Relaxed structures: Mg3ZnO4

In Mg3ZnO4, one O atom in 16 (site 4 of 4) was replaced by N, F or Cl. All runs used one cell of 32 atoms, in which the atoms and the lattice relaxed.

Mg3ZnO4 (Pmm2), relaxed in PBEsol (VASP):
{"group": "Pmm2", "cell": {"a": 3.491, "b": 4.231, "c": 6.024}, "sites": [["Mg", "1a", 0, 0, 0.8316], ["Mg", "1b", 0, 0.5, 0.1681], ["Mg", "1d", 0.5, 0.5, 0.6657], ["O", "1a", 0, 0, 0.1645], ["O", "1b", 0, 0.5, 0.8326], ["O", "1c", 0.5, 0, 0.6697], ["O", "1d", 0.5, 0.5, 0.3331], ["Zn", "1c", 0.5, 0, 0.3347]]}

N substituting for O (site 4 of 4) in Mg3ZnO4 (Pmm2), 1 in 16, spin-polarized, relaxed in PBEsol (VASP):
{"group": "Fmm2", "cell": {"a": 8.476, "b": 13.991, "c": 12.044}, "sites": [["Mg", "4a", 0, 0, 0.0847], ["Mg", "4a", 0, 0, 0.5871], ["Mg", "8b", 0.25, 0.25, 0.4152], ["Mg", "8c", 0, 0.2492, 0.0829], ["Mg", "8d", 0.2482, 0, 0.4174], ["Mg", "16e", 0.2495, 0.1255, 0.6669], ["N", "4a", 0, 0, 0.9145], ["O", "4a", 0, 0, 0.4187], ["O", "8b", 0.25, 0.25, 0.0824], ["O", "8c", 0, 0.1252, 0.165], ["O", "8c", 0, 0.1272, 0.6662], ["O", "8c", 0, 0.248, 0.9153], ["O", "8d", 0.2466, 0, 0.5865], ["O", "16e", 0.2437, 0.1256, 0.3333], ["Zn", "8c", 0, 0.12, 0.834], ["Zn", "8c", 0, 0.1257, 0.3322]]}

F substituting for O (site 4 of 4) in Mg3ZnO4 (Pmm2), 1 in 16, relaxed in PBEsol (VASP):
{"group": "Fmm2", "cell": {"a": 8.463, "b": 14.118, "c": 12.178}, "sites": [["F", "4a", 0, 0, 0.9299], ["Mg", "4a", 0, 0, 0.0945], ["Mg", "4a", 0, 0, 0.5836], ["Mg", "8b", 0.25, 0.25, 0.4175], ["Mg", "8c", 0, 0.2498, 0.0834], ["Mg", "8d", 0.2452, 0, 0.4163], ["Mg", "16e", 0.2494, 0.1252, 0.6664], ["O", "4a", 0, 0, 0.4175], ["O", "8b", 0.25, 0.25, 0.0842], ["O", "8c", 0, 0.125, 0.6601], ["O", "8c", 0, 0.1262, 0.1672], ["O", "8c", 0, 0.2453, 0.4184], ["O", "8d", 0.2464, 0, 0.0828], ["O", "16e", 0.2404, 0.1234, 0.8342], ["Zn", "8c", 0, 0.1239, 0.3327], ["Zn", "8c", 0, 0.1388, 0.8235]]}

Cl substituting for O (site 4 of 4) in Mg3ZnO4 (Pmm2), 1 in 16, relaxed in PBEsol (VASP):
{"group": "Fmm2", "cell": {"a": 8.672, "b": 14.178, "c": 12.226}, "sites": [["Cl", "4a", 0, 0, 0.0878], ["Mg", "4a", 0, 0, 0.4112], ["Mg", "4a", 0, 0, 0.8922], ["Mg", "8b", 0.25, 0.25, 0.082], ["Mg", "8c", 0, 0.2497, 0.9169], ["Mg", "8d", 0.2262, 0, 0.5838], ["Mg", "16e", 0.2491, 0.1263, 0.8333], ["O", "4a", 0, 0, 0.5786], ["O", "8b", 0.25, 0.25, 0.4162], ["O", "8c", 0, 0.1264, 0.3393], ["O", "8c", 0, 0.128, 0.8331], ["O", "8c", 0, 0.247, 0.5799], ["O", "8d", 0.2487, 0, 0.9139], ["O", "16e", 0.2497, 0.1258, 0.1669], ["Zn", "8c", 0, 0.1269, 0.6676], ["Zn", "8c", 0, 0.1481, 0.1821]]}
